Relaxed structures: Ge2As2Te5

The amount of Sb in Ge2As2Te5 was varied, by putting it in place of one Ge atom in cells of 36 and 18 atoms. In each cell the atoms and the lattice relaxed.

Sb substituting for Ge in Ge2As2Te5 (P-3m1), 12.5% Sb, relaxed in r2SCAN+rVV10:
{"group": "P3m1", "cell": {"a": 8.243, "c": 16.927}, "sites": [["As", "1c", "2/3", "1/3", 0.3211], ["As", "1c", "2/3", "1/3", 0.6785], ["As", "3d", 0.166, 0.332, 0.6833], ["As", "3d", 0.1676, 0.3352, 0.3184], ["Ge", "1b", "1/3", "2/3", 0.8838], ["Ge", "3d", 0.3345, 0.1672, 0.8946], ["Ge", "3d", 0.5004, 0.0007, 0.1061], ["Sb", "1a", 0, 0, 0.101], ["Te", "1a", 0, 0, 0.4079], ["Te", "1a", 0, 0, 0.795], ["Te", "1b", "1/3", "2/3", 0.2063], ["Te", "1b", "1/3", "2/3", 0.5937], ["Te", "1c", "2/3", "1/3", 0.0003], ["Te", "3d", 0.0027, 0.5014, 0.4096], ["Te", "3d", 0.1712, 0.3425, 0.9978], ["Te", "3d", 0.3313, 0.1657, 0.5919], ["Te", "3d", 0.3412, 0.1706, 0.2089], ["Te", "3d", 0.501, 0.002, 0.7935]]}

Sb substituting for Ge in Ge2As2Te5 (P-3m1), 12.5% Sb, relaxed in rVV10:
{"group": "P3m1", "cell": {"a": 8.5, "c": 16.881}, "sites": [["As", "1c", "2/3", "1/3", 0.3278], ["As", "1c", "2/3", "1/3", 0.671], ["As", "3d", 0.1658, 0.3316, 0.6754], ["As", "3d", 0.1676, 0.3353, 0.3256], ["Ge", "1b", "1/3", "2/3", 0.8803], ["Ge", "3d", 0.3346, 0.1673, 0.8922], ["Ge", "3d", 0.5004, 0.0008, 0.1084], ["Sb", "1a", 0, 0, 0.1032], ["Te", "1a", 0, 0, 0.4162], ["Te", "1a", 0, 0, 0.7897], ["Te", "1b", "1/3", "2/3", 0.2122], ["Te", "1b", "1/3", "2/3", 0.5852], ["Te", "1c", "2/3", "1/3", 0.0006], ["Te", "3d", 0.0026, 0.5013, 0.4174], ["Te", "3d", 0.1707, 0.3413, 0.9989], ["Te", "3d", 0.3315, 0.1657, 0.5838], ["Te", "3d", 0.34, 0.17, 0.2142], ["Te", "3d", 0.5007, 0.0015, 0.7887]]}

Sb substituting for Ge in Ge2As2Te5 (P-3m1), 25% Sb, relaxed in r2SCAN+rVV10:
18
Lattice="2.0889 -3.6181 0 2.0889 3.6181 0 0 0 33.3998" pbc="T T T"
Sb 2.089 -1.206 1.759
Te 2.089 1.206 3.642
As 0 0 5.568
Te 2.089 -1.206 6.994
Te 2.089 1.206 9.962
As 0 0 11.47
Te 2.089 -1.206 13.3
Ge 2.089 1.206 14.975
Te 0 0 16.722
Ge 2.089 -1.206 18.458
Te 2.089 1.206 20.142
As 0 0 21.963
Te 2.089 -1.206 23.475
Te 2.089 1.206 26.466
As 0 0 27.88
Te 2.089 -1.206 29.844
Ge 2.089 1.206 31.384
Te 0 0 33.294

Sb substituting for Ge in Ge2As2Te5 (P-3m1), 25% Sb, relaxed in rVV10:
18
Lattice="2.1451 -3.7154 0 2.1451 3.7154 0 0 0 33.5195" pbc="T T T"
Sb 2.145 -1.238 1.812
Te 2.145 1.238 3.725
As 0 0 5.702
Te 2.145 -1.238 7.153
Te 2.145 1.238 9.878
As 0 0 11.403
Te 2.145 -1.238 13.27
Ge 2.145 1.238 14.993
Te 0 0 16.788
Ge 2.145 -1.238 18.549
Te 2.145 1.238 20.302
As 0 0 22.141
Te 2.145 -1.238 23.68
Te 2.145 1.238 26.409
As 0 0 27.838
Te 2.145 -1.238 29.888
Ge 2.145 1.238 31.448
Te 0 0 33.457
